Relaxed structures: La2HfRh4Ge3

One point defect at a time was put into La2HfRh4Ge3: Ge vacancy (4-fold site); Rh vacancy (site 1 of 3); Rh vacancy (site 2 of 3). The perfect cell has 30 atoms. Its lattice was held, and the atoms relaxed.

A neutral Ge vacancy (4-fold site) in La2HfRh4Ge3 (P-4m2), 30-atom cell, relaxed in r2SCAN:
{"group": "C222", "cell": {"a": 5.952, "b": 17.856, "c": 10.846}, "sites": [["Ge", "4g", 0, 0.1637, 0], ["Ge", "4k", 0.25, 0.25, 0.3742], ["Ge", "8l", 0.2444, 0.4164, 0.621], ["Hf", "2a", 0, 0, 0], ["Hf", "4g", 0, 0.3359, 0], ["La", "4k", 0.25, 0.25, 0.7445], ["La", "8l", 0.2383, 0.0851, 0.2649], ["Rh", "2c", 0, 0.5, 0.5], ["Rh", "2d", 0, 0, 0.5], ["Rh", "4h", 0, 0.1674, 0.5], ["Rh", "4h", 0, 0.332, 0.5], ["Rh", "4k", 0.25, 0.25, 0.1397], ["Rh", "8l", 0.2414, 0.4211, 0.8557]]}

A neutral Ge vacancy (4-fold site) in La2HfRh4Ge3 (P-4m2), 30-atom cell, relaxed in PBEsol:
{"group": "C222", "cell": {"a": 5.905, "b": 17.714, "c": 10.761}, "sites": [["Ge", "4g", 0, 0.1637, 0], ["Ge", "4k", 0.25, 0.25, 0.3725], ["Ge", "8l", 0.2445, 0.4162, 0.6222], ["Hf", "2a", 0, 0, 0], ["Hf", "4g", 0, 0.3364, 0], ["La", "4k", 0.25, 0.25, 0.7455], ["La", "8l", 0.2381, 0.0849, 0.2652], ["Rh", "2c", 0, 0.5, 0.5], ["Rh", "2d", 0, 0, 0.5], ["Rh", "4h", 0, 0.1676, 0.5], ["Rh", "4h", 0, 0.3318, 0.5], ["Rh", "4k", 0.25, 0.25, 0.1393], ["Rh", "8l", 0.2389, 0.4222, 0.8558]]}

A neutral Rh vacancy (site 1 of 3) in La2HfRh4Ge3 (P-4m2), 30-atom cell, relaxed in r2SCAN:
{"group": "C222", "cell": {"a": 5.952, "b": 17.856, "c": 10.846}, "sites": [["Ge", "2b", 0, 0.5, 0], ["Ge", "4g", 0, 0.1655, 0], ["Ge", "4k", 0.25, 0.25, 0.3737], ["Ge", "8l", 0.2397, 0.4169, 0.6126], ["Hf", "2a", 0, 0, 0], ["Hf", "4g", 0, 0.3362, 0], ["La", "4k", 0.25, 0.25, 0.7398], ["La", "8l", 0.2457, 0.0831, 0.2703], ["Rh", "2d", 0, 0, 0.5], ["Rh", "4h", 0, 0.1657, 0.5], ["Rh", "4h", 0, 0.3281, 0.5], ["Rh", "4k", 0.25, 0.25, 0.1411], ["Rh", "8l", 0.249, 0.4183, 0.849]]}

A neutral Rh vacancy (site 1 of 3) in La2HfRh4Ge3 (P-4m2), 30-atom cell, relaxed in PBEsol:
{"group": "C222", "cell": {"a": 5.905, "b": 17.714, "c": 10.761}, "sites": [["Ge", "2b", 0, 0.5, 0], ["Ge", "4g", 0, 0.1654, 0], ["Ge", "4k", 0.25, 0.25, 0.3725], ["Ge", "8l", 0.2352, 0.418, 0.6122], ["Hf", "2a", 0, 0, 0], ["Hf", "4g", 0, 0.3362, 0], ["La", "4k", 0.25, 0.25, 0.7397], ["La", "8l", 0.2429, 0.0835, 0.2689], ["Rh", "2d", 0, 0, 0.5], ["Rh", "4h", 0, 0.1652, 0.5], ["Rh", "4h", 0, 0.3276, 0.5], ["Rh", "4k", 0.25, 0.25, 0.1413], ["Rh", "8l", 0.249, 0.4184, 0.8483]]}

A neutral Rh vacancy (site 2 of 3) in La2HfRh4Ge3 (P-4m2), 30-atom cell, relaxed in r2SCAN:
{"group": "C222", "cell": {"a": 5.952, "b": 17.856, "c": 10.846}, "sites": [["Ge", "2b", 0, 0.5, 0], ["Ge", "4g", 0, 0.166, 0], ["Ge", "4k", 0.25, 0.25, 0.3747], ["Ge", "8l", 0.2406, 0.0828, 0.6134], ["Hf", "2a", 0, 0, 0], ["Hf", "4g", 0, 0.3357, 0], ["La", "4k", 0.25, 0.25, 0.7413], ["La", "8l", 0.2467, 0.4169, 0.2683], ["Rh", "2c", 0, 0.5, 0.5], ["Rh", "4h", 0, 0.1706, 0.5], ["Rh", "4h", 0, 0.3343, 0.5], ["Rh", "4k", 0.25, 0.25, 0.1415], ["Rh", "8l", 0.2482, 0.0819, 0.8509]]}

A neutral Rh vacancy (site 2 of 3) in La2HfRh4Ge3 (P-4m2), 30-atom cell, relaxed in PBEsol:
{"group": "C222", "cell": {"a": 5.905, "b": 17.714, "c": 10.761}, "sites": [["Ge", "2b", 0, 0.5, 0], ["Ge", "4g", 0, 0.166, 0], ["Ge", "4k", 0.25, 0.25, 0.3736], ["Ge", "8l", 0.2355, 0.0815, 0.6128], ["Hf", "2a", 0, 0, 0], ["Hf", "4g", 0, 0.3358, 0], ["La", "4k", 0.25, 0.25, 0.7412], ["La", "8l", 0.2438, 0.4167, 0.2671], ["Rh", "2c", 0, 0.5, 0.5], ["Rh", "4h", 0, 0.1713, 0.5], ["Rh", "4h", 0, 0.3348, 0.5], ["Rh", "4k", 0.25, 0.25, 0.1415], ["Rh", "8l", 0.2475, 0.0819, 0.8499]]}
